Relaxed structures: TiSi2O6

One point defect at a time was put into TiSi2O6: O vacancy (next to 1 Si and 1 Ti); O vacancy (next to 2 Si). The perfect cell has 36 atoms. Its lattice was held, and the atoms relaxed.

A neutral O vacancy (next to 1 Si and 1 Ti) in TiSi2O6 (C222), 36-atom cell, relaxed in PBE (VASP):
35
Lattice="-5.1788 0 -5.8554 5.1788 0 -5.8554 -5.1788 -9.4928 0" pbc="T T T"
Si -3.883 -7.037 -9.741
Si -1.175 -2.347 -9.659
O -2.538 -6.746 -8.866
O 0.097 -1.827 -8.766
O -5.128 -7.373 -8.742
O -2.455 -2.659 -8.692
Si -1.302 -7.156 -7.891
Si -6.482 -7.127 -7.866
Si -3.832 -2.398 -7.856
Si 1.346 -2.088 -7.664
O -1.741 -8.513 -7.046
O -6.738 -8.44 -6.913
O -0.971 -5.899 -6.898
O -6.291 -5.794 -6.922
O -4.165 -3.722 -6.942
O -3.624 -1.092 -6.882
O 0.875 -3.463 -6.812
Ti 2.522 -0.139 -5.954
Ti -5.171 -4.793 -5.863
Ti -0.079 -4.674 -5.85
Ti -7.791 -9.48 -5.843
O -3.666 -8.606 -4.856
O -8.817 -8.335 -4.861
O -4.177 -5.99 -4.915
O 3.553 -1.213 -4.93
O 0.981 -5.703 -4.78
O -1.167 -3.684 -4.759
O -5.997 -3.706 -4.656
O -1.62 -1.041 -4.741
Si -3.896 -7.259 -3.92
Si -1.31 -2.355 -3.798
O -2.57 -6.945 -3.027
O 0.111 -2.107 -3.025
O -5.17 -7.528 -2.938
O -2.516 -2.562 -2.721

A neutral O vacancy (next to 2 Si) in TiSi2O6 (C222), 36-atom cell, relaxed in PBE (VASP):
35
Lattice="-5.1788 0 -5.8554 5.1788 0 -5.8554 -5.1788 -9.4928 0" pbc="T T T"
O -4.033 -5.858 -10.627
Si -1.296 -2.303 -9.739
Si -3.645 -7.059 -9.54
O -2.589 -2.574 -8.783
O 0.02 -2.052 -8.813
O -5.032 -7.33 -8.674
Si -1.534 -7.059 -8.026
Si 1.275 -2.455 -7.858
Si -6.432 -7.105 -7.842
Si -3.882 -2.303 -7.827
O -1.834 -8.414 -7.119
O 0.936 -3.798 -6.976
O -6.687 -8.417 -6.888
O -1.146 -5.858 -6.939
O -6.222 -5.771 -6.905
O -4.135 -3.629 -6.891
O -3.63 -0.988 -6.88
O 1.541 -1.205 -6.835
Ti -2.661 -9.489 -5.899
Ti 0 -4.884 -5.855
Ti -5.179 -4.705 -5.855
Ti -7.697 -9.489 -5.812
O -1.541 -1.205 -4.876
O -3.671 -8.417 -4.823
O -4.135 -5.771 -4.805
O -6.222 -3.629 -4.82
O 3.63 -0.988 -4.831
O -0.936 -3.798 -4.735
O -8.524 -8.414 -4.592
Si -3.925 -7.105 -3.869
Si -1.275 -2.455 -3.852
O -5.325 -7.33 -3.037
O -2.589 -6.901 -2.928
O -2.589 -2.742 -2.928
O -0.02 -2.052 -2.898
